Relaxed structures: PtPdAl

One point defect at a time was put into PtPdAl: Al vacancy; Pt-on-Pd antisite. The perfect cell has 24 atoms. Its lattice was held, and the atoms relaxed.

PtPdAl (Pnma), relaxed in r2SCAN:
{"group": "Pnma", "cell": {"a": 5.408, "b": 4.071, "c": 7.877}, "sites": [["Al", "4c", 0.1857, 0.75, 0.3982], ["Pd", "4c", 0.1604, 0.75, 0.0677], ["Pt", "4c", 0.043, 0.75, 0.7128]]}

PtPdAl (Pnma), relaxed in PBEsol:
{"group": "Pnma", "cell": {"a": 5.381, "b": 4.059, "c": 7.843}, "sites": [["Al", "4c", 0.1866, 0.75, 0.3984], ["Pd", "4c", 0.1625, 0.75, 0.0679], ["Pt", "4c", 0.0431, 0.75, 0.7148]]}

A neutral Al vacancy in PtPdAl (Pnma), 24-atom cell, relaxed in r2SCAN:
23
Lattice="-5.4077 4.0705 0 5.4077 4.0705 0 0 4.0705 -7.877" pbc="T T T"
Pd -0.904 7.079 -7.37
Pd -0.904 11.238 -7.37
Al -3.676 7.112 -7.128
Al 1.732 7.135 -7.128
Pt -2.491 5.088 -6.181
Pt -2.489 9.159 -6.172
Pt 0.207 5.088 -5.629
Pt 0.216 9.159 -5.632
Al -1 7.139 -4.739
Al 4.408 7.108 -4.739
Pd -3.576 7.121 -4.478
Pd 1.831 7.126 -4.478
Pd -1.82 5.088 -3.423
Pd 3.587 5.088 -3.35
Al -4.381 5.088 -3.08
Al 1.027 5.088 -3.117
Pt -0.227 3.067 -2.244
Pt -0.227 7.11 -2.244
Pt 2.492 3.045 -1.701
Pt 2.492 7.131 -1.701
Al -1.726 5.088 -0.775
Pd 0.839 1.018 -0.517
Pd 0.875 5.088 -0.531

A neutral Al vacancy in PtPdAl (Pnma), 24-atom cell, relaxed in PBEsol:
23
Lattice="-5.3811 4.0586 0 5.3811 4.0586 0 0 4.0586 -7.8432" pbc="T T T"
Pd -0.912 7.051 -7.342
Pd -0.912 11.213 -7.342
Al -3.67 7.092 -7.093
Al 1.711 7.113 -7.093
Pt -2.474 5.073 -6.143
Pt -2.472 9.132 -6.128
Pt 0.211 5.073 -5.622
Pt 0.218 9.132 -5.63
Al -1 7.117 -4.719
Al 4.381 7.088 -4.719
Pd -3.568 7.1 -4.458
Pd 1.813 7.106 -4.458
Pd -1.801 5.073 -3.402
Pd 3.583 5.073 -3.33
Al -4.354 5.073 -3.075
Al 1.027 5.073 -3.105
Pt -0.224 3.054 -2.219
Pt -0.224 7.092 -2.219
Pt 2.485 3.047 -1.7
Pt 2.485 7.099 -1.7
Al -1.712 5.073 -0.769
Pd 0.835 1.015 -0.524
Pd 0.876 5.073 -0.532

A neutral Pt-on-Pd antisite in PtPdAl (Pnma), 24-atom cell, relaxed in r2SCAN:
24
Lattice="-5.4077 4.0705 0 5.4077 4.0705 0 0 4.0705 -7.877" pbc="T T T"
Pd -0.868 7.122 -7.339
Pd -0.868 11.195 -7.339
Al -3.713 7.12 -7.075
Al 1.694 7.127 -7.075
Pt -2.472 5.088 -6.213
Pt -2.479 9.159 -6.208
Pt 0.223 5.088 -5.607
Pt 0.242 9.159 -5.618
Al -1.003 7.127 -4.738
Al 4.404 7.12 -4.738
Pd -3.573 7.12 -4.474
Pd 1.835 7.127 -4.474
Pd -1.836 5.088 -3.412
Pt 3.573 5.088 -3.406
Al -4.408 5.088 -3.132
Al 1.016 5.088 -3.136
Pt -0.232 3.057 -2.257
Pt -0.232 7.119 -2.257
Pt 2.467 3.045 -1.671
Pt 2.467 7.131 -1.671
Al -1.698 5.088 -0.801
Al 3.719 5.088 -0.813
Pd 0.878 1.018 -0.527
Pd 0.861 5.088 -0.54

A neutral Pt-on-Pd antisite in PtPdAl (Pnma), 24-atom cell, relaxed in PBEsol:
24
Lattice="-5.3811 4.0586 0 5.3811 4.0586 0 0 4.0586 -7.8432" pbc="T T T"
Pd -0.874 7.102 -7.307
Pd -0.874 11.162 -7.307
Al -3.699 7.099 -7.047
Al 1.682 7.106 -7.047
Pt -2.459 5.073 -6.167
Pt -2.465 9.132 -6.165
Pt 0.226 5.073 -5.602
Pt 0.241 9.132 -5.608
Al -1.001 7.102 -4.718
Al 4.38 7.103 -4.718
Pd -3.564 7.1 -4.456
Pd 1.817 7.105 -4.456
Pd -1.816 5.073 -3.394
Pt 3.563 5.073 -3.39
Al -4.378 5.073 -3.121
Al 1.007 5.073 -3.125
Pt -0.232 3.046 -2.232
Pt -0.232 7.101 -2.232
Pt 2.454 3.038 -1.681
Pt 2.454 7.109 -1.681
Al -1.686 5.073 -0.797
Al 3.702 5.073 -0.801
Pd 0.884 1.015 -0.527
Pd 0.868 5.073 -0.539
